Relaxed structures: Al5InAs6

A uniaxial stress strained Al5InAs6 along [1-100]. Positive strain is tensile. Indices refer to the conventional cell of the ordered crystal (P-31m). On the hexagonal axes of the simpler crystal in which In and Al aren't told apart, [1-100] is of the type <11-20>. The atoms and the rest of the lattice relaxed, so that the only stress is the imposed one.

Al5InAs6 (P-31m), relaxed in LDA (VASP):
{"group": "P-31m", "cell": {"a": 6.515, "c": 6.072}, "sites": [["Al", "1b", 0, 0, 0.5], ["Al", "2c", "1/3", "2/3", 0], ["Al", "2d", "1/3", "2/3", 0.5], ["As", "6k", 0, 0.3445, 0.7415], ["In", "1a", 0, 0, 0]]}

Al5InAs6 (P-31m), relaxed in BEEF-vdW (VASP):
{"group": "P-31m", "cell": {"a": 6.666, "c": 6.143}, "sites": [["Al", "1b", 0, 0, 0.5], ["Al", "2c", "1/3", "2/3", 0], ["Al", "2d", "1/3", "2/3", 0.5], ["As", "6k", 0, 0.3458, 0.7403], ["In", "1a", 0, 0, 0]]}

Al5InAs6 (P-31m), relaxed in HSE03 (our DFT code):
{"group": "P-31m", "cell": {"a": 6.581, "c": 6.075}, "sites": [["Al", "1b", 0, 0, 0.5], ["Al", "2c", "1/3", "2/3", 0], ["Al", "2d", "1/3", "2/3", 0.5], ["As", "6k", 0, 0.3448, 0.7411], ["In", "1a", 0, 0, 0]]}

Al5InAs6 (P-31m), -1% uniaxial strain along [1-100], relaxed in r2SCAN (our DFT code):
{"group": "C2/m", "cell": {"a": 6.619, "b": 11.296, "c": 6.075, "beta": 90.0}, "sites": [["Al", "2c", 0, 0, 0.5], ["Al", "4g", 0, 0.3333, 0], ["Al", "4h", 0, 0.3335, 0.5], ["As", "4i", 0.1558, 0.5, 0.2581], ["As", "8j", 0.1727, 0.1724, 0.2591], ["In", "2a", 0, 0, 0]]}

Al5InAs6 (P-31m), -1% uniaxial strain along [1-100], relaxed in PBEsol (our DFT code):
{"group": "C2/m", "cell": {"a": 6.588, "b": 11.232, "c": 6.107, "beta": 90.1}, "sites": [["Al", "2c", 0, 0, 0.5], ["Al", "4g", 0, 0.3334, 0], ["Al", "4h", 0, 0.3337, 0.5], ["As", "4i", 0.1564, 0.5, 0.2582], ["As", "8j", 0.1733, 0.1725, 0.259], ["In", "2a", 0, 0, 0]]}

Al5InAs6 (P-31m), -1% uniaxial strain along [1-100], relaxed in LDA (VASP):
{"group": "C2/m", "cell": {"a": 6.55, "b": 11.171, "c": 6.083, "beta": 90.09}, "sites": [["Al", "2c", 0, 0, 0.5], ["Al", "4g", 0, 0.3334, 0], ["Al", "4h", 0, 0.3336, 0.5], ["As", "4i", 0.1568, 0.5, 0.2579], ["As", "8j", 0.1732, 0.1723, 0.2587], ["In", "2a", 0, 0, 0]]}

Al5InAs6 (P-31m), -1% uniaxial strain along [1-100], relaxed in BEEF-vdW (VASP):
{"group": "C2/m", "cell": {"a": 6.702, "b": 11.432, "c": 6.153, "beta": 90.08}, "sites": [["Al", "2c", 0, 0, 0.5], ["Al", "4g", 0, 0.3334, 0], ["Al", "4h", 0, 0.3337, 0.5], ["As", "4i", 0.155, 0.5, 0.259], ["As", "8j", 0.1733, 0.173, 0.2601], ["In", "2a", 0, 0, 0]]}

Al5InAs6 (P-31m), -1% uniaxial strain along [1-100], relaxed in HSE03 (our DFT code):
{"group": "C2/m", "cell": {"a": 6.612, "b": 11.284, "c": 6.086, "beta": 90.01}, "sites": [["Al", "2c", 0, 0, 0.5], ["Al", "4g", 0, 0.3333, 0], ["Al", "4h", 0, 0.3335, 0.5], ["As", "4i", 0.1559, 0.5, 0.2582], ["As", "8j", 0.1729, 0.1725, 0.2593], ["In", "2a", 0, 0, 0]]}

Al5InAs6 (P-31m), -1% uniaxial strain along [1-100], relaxed in HSE06 (our DFT code):
{"group": "C2/m", "cell": {"a": 6.603, "b": 11.27, "c": 6.074, "beta": 90.01}, "sites": [["Al", "2c", 0, 0, 0.5], ["Al", "4g", 0, 0.3333, 0], ["Al", "4h", 0, 0.3335, 0.5], ["As", "4i", 0.156, 0.5, 0.2582], ["As", "8j", 0.1728, 0.1724, 0.2592], ["In", "2a", 0, 0, 0]]}

Al5InAs6 (P-31m), -2% uniaxial strain along [1-100], relaxed in r2SCAN (our DFT code):
{"group": "C2/m", "cell": {"a": 6.647, "b": 11.182, "c": 6.09, "beta": 90.04}, "sites": [["Al", "2c", 0, 0, 0.5], ["Al", "4g", 0, 0.3333, 0], ["Al", "4h", 0, 0.3337, 0.5], ["As", "4i", 0.1565, 0.5, 0.2575], ["As", "8j", 0.1733, 0.1724, 0.2594], ["In", "2a", 0, 0, 0]]}

Al5InAs6 (P-31m), -2% uniaxial strain along [1-100], relaxed in PBEsol (our DFT code):
{"group": "C2/m", "cell": {"a": 6.62, "b": 11.119, "c": 6.123, "beta": 90.15}, "sites": [["Al", "2c", 0, 0, 0.5], ["Al", "4g", 0, 0.3334, 0], ["Al", "4h", 0, 0.3339, 0.5], ["As", "4i", 0.1578, 0.5, 0.2578], ["As", "8j", 0.1745, 0.1725, 0.2593], ["In", "2a", 0, 0, 0]]}

Al5InAs6 (P-31m), -2% uniaxial strain along [1-100], relaxed in LDA (VASP):
{"group": "C2/m", "cell": {"a": 6.581, "b": 11.058, "c": 6.099, "beta": 90.15}, "sites": [["Al", "2c", 0, 0, 0.5], ["Al", "4g", 0, 0.3334, 0], ["Al", "4h", 0, 0.3339, 0.5], ["As", "4i", 0.1582, 0.5, 0.2575], ["As", "8j", 0.1744, 0.1724, 0.259], ["In", "2a", 0, 0, 0]]}

Al5InAs6 (P-31m), -2% uniaxial strain along [1-100], relaxed in BEEF-vdW (VASP):
{"group": "C2/m", "cell": {"a": 6.733, "b": 11.316, "c": 6.167, "beta": 90.16}, "sites": [["Al", "2c", 0, 0, 0.5], ["Al", "4g", 0, 0.3334, 0], ["Al", "4h", 0, 0.3339, 0.5], ["As", "4i", 0.1559, 0.5, 0.2583], ["As", "8j", 0.174, 0.173, 0.2605], ["In", "2a", 0, 0, 0]]}

Al5InAs6 (P-31m), -2% uniaxial strain along [1-100], relaxed in HSE03 (our DFT code):
{"group": "C2/m", "cell": {"a": 6.644, "b": 11.17, "c": 6.097, "beta": 90.06}, "sites": [["Al", "2c", 0, 0, 0.5], ["Al", "4g", 0, 0.3332, 0], ["Al", "4h", 0, 0.3338, 0.5], ["As", "4i", 0.1566, 0.5, 0.2574], ["As", "8j", 0.1735, 0.1725, 0.2596], ["In", "2a", 0, 0, 0]]}

Al5InAs6 (P-31m), -2% uniaxial strain along [1-100], relaxed in HSE06 (our DFT code):
{"group": "C2/m", "cell": {"a": 6.634, "b": 11.156, "c": 6.085, "beta": 90.01}, "sites": [["Al", "2c", 0, 0, 0.5], ["Al", "4g", 0, 0.3332, 0], ["Al", "4h", 0, 0.3336, 0.5], ["As", "4i", 0.1567, 0.5, 0.2574], ["As", "8j", 0.1734, 0.1724, 0.2595], ["In", "2a", 0, 0, 0]]}

Al5InAs6 (P-31m), -3% uniaxial strain along [1-100], relaxed in r2SCAN (our DFT code):
{"group": "C2/m", "cell": {"a": 6.674, "b": 11.068, "c": 6.109, "beta": 90.19}, "sites": [["Al", "2c", 0, 0, 0.5], ["Al", "4g", 0, "1/3", 0], ["Al", "4h", 0, 0.334, 0.5], ["As", "4i", 0.1574, 0.5, 0.2569], ["As", "8j", 0.1739, 0.1725, 0.2597], ["In", "2a", 0, 0, 0]]}

Al5InAs6 (P-31m), -3% uniaxial strain along [1-100], relaxed in PBEsol (our DFT code):
{"group": "C2/m", "cell": {"a": 6.643, "b": 11.005, "c": 6.148, "beta": 90.18}, "sites": [["Al", "2c", 0, 0, 0.5], ["Al", "4g", 0, 0.3334, 0], ["Al", "4h", 0, 0.334, 0.5], ["As", "4i", 0.1592, 0.5, 0.2574], ["As", "8j", 0.1757, 0.1726, 0.2595], ["In", "2a", 0, 0, 0]]}

Al5InAs6 (P-31m), -3% uniaxial strain along [1-100], relaxed in LDA (VASP):
{"group": "C2/m", "cell": {"a": 6.604, "b": 10.945, "c": 6.124, "beta": 90.19}, "sites": [["Al", "2c", 0, 0, 0.5], ["Al", "4g", 0, 0.3334, 0], ["Al", "4h", 0, 0.334, 0.5], ["As", "4i", 0.1596, 0.5, 0.2572], ["As", "8j", 0.1756, 0.1725, 0.2591], ["In", "2a", 0, 0, 0]]}

Al5InAs6 (P-31m), -3% uniaxial strain along [1-100], relaxed in BEEF-vdW (VASP):
{"group": "C2/m", "cell": {"a": 6.759, "b": 11.201, "c": 6.186, "beta": 90.2}, "sites": [["Al", "2c", 0, 0, 0.5], ["Al", "4g", 0, 0.3334, 0], ["Al", "4h", 0, 0.3341, 0.5], ["As", "4i", 0.157, 0.5, 0.2578], ["As", "8j", 0.1749, 0.1731, 0.2608], ["In", "2a", 0, 0, 0]]}

Al5InAs6 (P-31m), -3% uniaxial strain along [1-100], relaxed in HSE03 (our DFT code):
{"group": "C2/m", "cell": {"a": 6.672, "b": 11.056, "c": 6.117, "beta": 90.26}, "sites": [["Al", "2c", 0, 0, 0.5], ["Al", "4g", 0, 0.3333, 0], ["Al", "4h", 0, 0.3341, 0.5], ["As", "4i", 0.1578, 0.5, 0.257], ["As", "8j", 0.1742, 0.1726, 0.2599], ["In", "2a", 0, 0, 0]]}

Al5InAs6 (P-31m), -3% uniaxial strain along [1-100], relaxed in HSE06 (our DFT code):
{"group": "C2/m", "cell": {"a": 6.663, "b": 11.042, "c": 6.102, "beta": 90.13}, "sites": [["Al", "2c", 0, 0, 0.5], ["Al", "4g", 0, 0.3332, 0], ["Al", "4h", 0, 0.334, 0.5], ["As", "4i", 0.1575, 0.5, 0.2568], ["As", "8j", 0.1741, 0.1725, 0.2599], ["In", "2a", 0, 0, 0]]}

Al5InAs6 (P-31m), -3% uniaxial strain along [1-100], other dimensions held, relaxed in r2SCAN (our DFT code):
{"group": "C2/m", "cell": {"a": 6.588, "b": 11.068, "c": 6.067, "beta": 90.0}, "sites": [["Al", "2c", 0, 0, 0.5], ["Al", "4g", 0, 0.3333, 0], ["Al", "4h", 0, 0.3337, 0.5], ["As", "4i", 0.1569, 0.5, 0.7425], ["As", "8j", 0.1737, 0.1725, 0.7407], ["In", "2a", 0, 0, 0]]}

Al5InAs6 (P-31m), -3% uniaxial strain along [1-100], other dimensions held, relaxed in PBEsol (our DFT code):
{"group": "C2/m", "cell": {"a": 6.55, "b": 11.005, "c": 6.097, "beta": 90.0}, "sites": [["Al", "2c", 0, 0, 0.5], ["Al", "4g", 0, 0.3334, 0], ["Al", "4h", 0, 0.3337, 0.5], ["As", "4i", 0.1581, 0.5, 0.7422], ["As", "8j", 0.175, 0.1725, 0.7409], ["In", "2a", 0, 0, 0]]}

Al5InAs6 (P-31m), -3% uniaxial strain along [1-100], other dimensions held, relaxed in LDA (VASP):
{"group": "C2/m", "cell": {"a": 6.515, "b": 10.945, "c": 6.072, "beta": 90.0}, "sites": [["Al", "2c", 0, 0, 0.5], ["Al", "4g", 0, 0.3334, 0], ["Al", "4h", 0, 0.3337, 0.5], ["As", "4i", 0.1585, 0.5, 0.7424], ["As", "8j", 0.1749, 0.1724, 0.7412], ["In", "2a", 0, 0, 0]]}

Al5InAs6 (P-31m), -3% uniaxial strain along [1-100], other dimensions held, relaxed in BEEF-vdW (VASP):
{"group": "C2/m", "cell": {"a": 6.667, "b": 11.201, "c": 6.143, "beta": 90.0}, "sites": [["Al", "2c", 0, 0, 0.5], ["Al", "4g", 0, 0.3333, 0], ["Al", "4h", 0, 0.3339, 0.5], ["As", "4i", 0.1563, 0.5, 0.7417], ["As", "8j", 0.1745, 0.1729, 0.7397], ["In", "2a", 0, 0, 0]]}

Al5InAs6 (P-31m), -3% uniaxial strain along [1-100], other dimensions held, relaxed in HSE03 (our DFT code):
{"group": "C2/m", "cell": {"a": 6.581, "b": 11.056, "c": 6.075, "beta": 90.0}, "sites": [["Al", "2c", 0, 0, 0.5], ["Al", "4g", 0, 0.3332, 0], ["Al", "4h", 0, 0.3338, 0.5], ["As", "4i", 0.157, 0.5, 0.7426], ["As", "8j", 0.174, 0.1725, 0.7404], ["In", "2a", 0, 0, 0]]}

Al5InAs6 (P-31m), -3% uniaxial strain along [1-100], other dimensions held, relaxed in HSE06 (our DFT code):
{"group": "C2/m", "cell": {"a": 6.572, "b": 11.042, "c": 6.065, "beta": 90.0}, "sites": [["Al", "2c", 0, 0, 0.5], ["Al", "4g", 0, 0.3332, 0], ["Al", "4h", 0, 0.3337, 0.5], ["As", "4i", 0.157, 0.5, 0.7426], ["As", "8j", 0.1738, 0.1725, 0.7405], ["In", "2a", 0, 0, 0]]}
